Relaxed structures: SnSi2Ge2

Hydrostatic pressure was applied to SnSi2Ge2. The atoms and the lattice relaxed at each pressure.

SnSi2Ge2 (Cm), relaxed in rev-vdW-DF2 (CP2K):
{"group": "Cm", "cell": {"a": 13.66, "b": 4.117, "c": 10.082, "beta": 119.31}, "sites": [["Ge", "2a", 0.0068, 0, 0.8834], ["Ge", "2a", 0.0814, 0.5, 0.2622], ["Ge", "2a", 0.2981, 0.5, 0.0633], ["Ge", "2a", 0.4112, 0, 0.496], ["Si", "2a", 0.0932, 0.5, 0.5108], ["Si", "2a", 0.2002, 0, 0.9287], ["Si", "2a", 0.4156, 0, 0.7393], ["Si", "2a", 0.4929, 0.5, 0.1172], ["Sn", "2a", 0.2032, 0, 0.6702], ["Sn", "2a", 0.2973, 0.5, 0.3288]]}

SnSi2Ge2 (Cm), at 0.5 GPa, relaxed in r2SCAN (our DFT code):
{"group": "Cm", "cell": {"a": 13.454, "b": 4.052, "c": 9.931, "beta": 119.28}, "sites": [["Ge", "2a", 0.0067, 0, 0.8832], ["Ge", "2a", 0.0818, 0.5, 0.2621], ["Ge", "2a", 0.2983, 0.5, 0.0641], ["Ge", "2a", 0.4108, 0, 0.4953], ["Si", "2a", 0.0927, 0.5, 0.51], ["Si", "2a", 0.2004, 0, 0.9299], ["Si", "2a", 0.4157, 0, 0.7389], ["Si", "2a", 0.4932, 0.5, 0.1174], ["Sn", "2a", 0.2034, 0, 0.6708], ["Sn", "2a", 0.297, 0.5, 0.3284]]}

SnSi2Ge2 (Cm), at 0.5 GPa, relaxed in PBEsol (our DFT code):
{"group": "Cm", "cell": {"a": 13.426, "b": 4.046, "c": 9.911, "beta": 119.29}, "sites": [["Ge", "2a", 0.0892, 0.5, 0.5044], ["Ge", "2a", 0.2018, 0, 0.9361], ["Ge", "2a", 0.4184, 0, 0.7382], ["Ge", "2a", 0.4933, 0.5, 0.1167], ["Si", "2a", 0.0068, 0, 0.8827], ["Si", "2a", 0.0842, 0.5, 0.2606], ["Si", "2a", 0.2997, 0.5, 0.0704], ["Si", "2a", 0.4071, 0, 0.4899], ["Sn", "2a", 0.2031, 0, 0.6717], ["Sn", "2a", 0.2965, 0.5, 0.3293]]}

SnSi2Ge2 (Cm), at 0.5 GPa, relaxed in HSE06 (our DFT code):
{"group": "Cm", "cell": {"a": 13.458, "b": 4.052, "c": 9.936, "beta": 119.27}, "sites": [["Ge", "2a", 0.0065, 0, 0.883], ["Ge", "2a", 0.0822, 0.5, 0.2625], ["Ge", "2a", 0.2983, 0.5, 0.0642], ["Ge", "2a", 0.4106, 0, 0.495], ["Si", "2a", 0.093, 0.5, 0.5105], ["Si", "2a", 0.2003, 0, 0.9295], ["Si", "2a", 0.4153, 0, 0.7387], ["Si", "2a", 0.4933, 0.5, 0.1175], ["Sn", "2a", 0.2033, 0, 0.6708], ["Sn", "2a", 0.2971, 0.5, 0.3283]]}

SnSi2Ge2 (Cm), at 0.5 GPa, relaxed in rev-vdW-DF2 (CP2K):
{"group": "Cm", "cell": {"a": 13.623, "b": 4.106, "c": 10.055, "beta": 119.31}, "sites": [["Ge", "2a", 0.0069, 0, 0.8835], ["Ge", "2a", 0.0813, 0.5, 0.2621], ["Ge", "2a", 0.2981, 0.5, 0.0633], ["Ge", "2a", 0.4112, 0, 0.496], ["Si", "2a", 0.0932, 0.5, 0.5107], ["Si", "2a", 0.2002, 0, 0.9287], ["Si", "2a", 0.4157, 0, 0.7395], ["Si", "2a", 0.4929, 0.5, 0.1172], ["Sn", "2a", 0.2033, 0, 0.6703], ["Sn", "2a", 0.2972, 0.5, 0.3287]]}

SnSi2Ge2 (Cm), at 1 GPa, relaxed in r2SCAN (our DFT code):
{"group": "Cm", "cell": {"a": 13.425, "b": 4.043, "c": 9.909, "beta": 119.28}, "sites": [["Ge", "2a", 0.0067, 0, 0.8833], ["Ge", "2a", 0.0818, 0.5, 0.262], ["Ge", "2a", 0.2983, 0.5, 0.0641], ["Ge", "2a", 0.4108, 0, 0.4954], ["Si", "2a", 0.0927, 0.5, 0.5099], ["Si", "2a", 0.2004, 0, 0.9299], ["Si", "2a", 0.4158, 0, 0.739], ["Si", "2a", 0.4932, 0.5, 0.1173], ["Sn", "2a", 0.2034, 0, 0.6708], ["Sn", "2a", 0.2969, 0.5, 0.3284]]}

SnSi2Ge2 (Cm), at 1 GPa, relaxed in PBEsol (our DFT code):
{"group": "Cm", "cell": {"a": 13.396, "b": 4.037, "c": 9.888, "beta": 119.29}, "sites": [["Ge", "2a", 0.0067, 0, 0.8833], ["Ge", "2a", 0.0815, 0.5, 0.2616], ["Ge", "2a", 0.2982, 0.5, 0.0638], ["Ge", "2a", 0.4108, 0, 0.4956], ["Si", "2a", 0.0929, 0.5, 0.51], ["Si", "2a", 0.2003, 0, 0.9296], ["Si", "2a", 0.4159, 0, 0.7395], ["Si", "2a", 0.4932, 0.5, 0.1173], ["Sn", "2a", 0.2036, 0, 0.6708], ["Sn", "2a", 0.2968, 0.5, 0.3283]]}

SnSi2Ge2 (Cm), at 1 GPa, relaxed in HSE06 (our DFT code):
{"group": "Cm", "cell": {"a": 13.429, "b": 4.043, "c": 9.914, "beta": 119.27}, "sites": [["Ge", "2a", 0.0894, 0.5, 0.5049], ["Ge", "2a", 0.2017, 0, 0.9358], ["Ge", "2a", 0.4178, 0, 0.7376], ["Ge", "2a", 0.4934, 0.5, 0.1169], ["Si", "2a", 0.0067, 0, 0.8825], ["Si", "2a", 0.0846, 0.5, 0.2612], ["Si", "2a", 0.2997, 0.5, 0.0705], ["Si", "2a", 0.407, 0, 0.4896], ["Sn", "2a", 0.203, 0, 0.6717], ["Sn", "2a", 0.2967, 0.5, 0.3292]]}

SnSi2Ge2 (Cm), at 1 GPa, relaxed in rev-vdW-DF2 (CP2K):
{"group": "Cm", "cell": {"a": 13.588, "b": 4.095, "c": 10.029, "beta": 119.3}, "sites": [["Ge", "2a", 0.0069, 0, 0.8835], ["Ge", "2a", 0.0813, 0.5, 0.262], ["Ge", "2a", 0.2981, 0.5, 0.0633], ["Ge", "2a", 0.4112, 0, 0.4961], ["Si", "2a", 0.0932, 0.5, 0.5107], ["Si", "2a", 0.2002, 0, 0.9288], ["Si", "2a", 0.4158, 0, 0.7396], ["Si", "2a", 0.4929, 0.5, 0.1172], ["Sn", "2a", 0.2034, 0, 0.6703], ["Sn", "2a", 0.2971, 0.5, 0.3287]]}

SnSi2Ge2 (Cm), at 1.5 GPa, relaxed in r2SCAN (our DFT code):
{"group": "Cm", "cell": {"a": 13.396, "b": 4.034, "c": 9.888, "beta": 119.28}, "sites": [["Ge", "2a", 0.0067, 0, 0.8833], ["Ge", "2a", 0.0817, 0.5, 0.2619], ["Ge", "2a", 0.2983, 0.5, 0.0641], ["Ge", "2a", 0.4108, 0, 0.4954], ["Si", "2a", 0.0927, 0.5, 0.5099], ["Si", "2a", 0.2004, 0, 0.9299], ["Si", "2a", 0.4158, 0, 0.7391], ["Si", "2a", 0.4932, 0.5, 0.1173], ["Sn", "2a", 0.2035, 0, 0.6708], ["Sn", "2a", 0.2969, 0.5, 0.3283]]}

SnSi2Ge2 (Cm), at 1.5 GPa, relaxed in PBEsol (our DFT code):
{"group": "Cm", "cell": {"a": 13.366, "b": 4.028, "c": 9.866, "beta": 119.29}, "sites": [["Ge", "2a", 0.0068, 0, 0.8834], ["Ge", "2a", 0.0815, 0.5, 0.2615], ["Ge", "2a", 0.2982, 0.5, 0.0638], ["Ge", "2a", 0.4108, 0, 0.4957], ["Si", "2a", 0.0929, 0.5, 0.5099], ["Si", "2a", 0.2003, 0, 0.9297], ["Si", "2a", 0.416, 0, 0.7396], ["Si", "2a", 0.4932, 0.5, 0.1173], ["Sn", "2a", 0.2036, 0, 0.6708], ["Sn", "2a", 0.2967, 0.5, 0.3283]]}

SnSi2Ge2 (Cm), at 1.5 GPa, relaxed in HSE06 (our DFT code):
{"group": "Cm", "cell": {"a": 13.401, "b": 4.034, "c": 9.894, "beta": 119.26}, "sites": [["Ge", "2a", 0.0066, 0, 0.8831], ["Ge", "2a", 0.0821, 0.5, 0.2623], ["Ge", "2a", 0.2983, 0.5, 0.0641], ["Ge", "2a", 0.4107, 0, 0.4952], ["Si", "2a", 0.093, 0.5, 0.5104], ["Si", "2a", 0.2003, 0, 0.9295], ["Si", "2a", 0.4154, 0, 0.7389], ["Si", "2a", 0.4933, 0.5, 0.1175], ["Sn", "2a", 0.2034, 0, 0.6708], ["Sn", "2a", 0.297, 0.5, 0.3283]]}

SnSi2Ge2 (Cm), at 1.5 GPa, relaxed in rev-vdW-DF2 (CP2K):
{"group": "Cm", "cell": {"a": 13.554, "b": 4.085, "c": 10.004, "beta": 119.3}, "sites": [["Ge", "2a", 0.0069, 0, 0.8836], ["Ge", "2a", 0.0812, 0.5, 0.2619], ["Ge", "2a", 0.2981, 0.5, 0.0633], ["Ge", "2a", 0.4112, 0, 0.4961], ["Si", "2a", 0.0932, 0.5, 0.5106], ["Si", "2a", 0.2002, 0, 0.9288], ["Si", "2a", 0.4158, 0, 0.7397], ["Si", "2a", 0.4929, 0.5, 0.1171], ["Sn", "2a", 0.2034, 0, 0.6703], ["Sn", "2a", 0.297, 0.5, 0.3286]]}
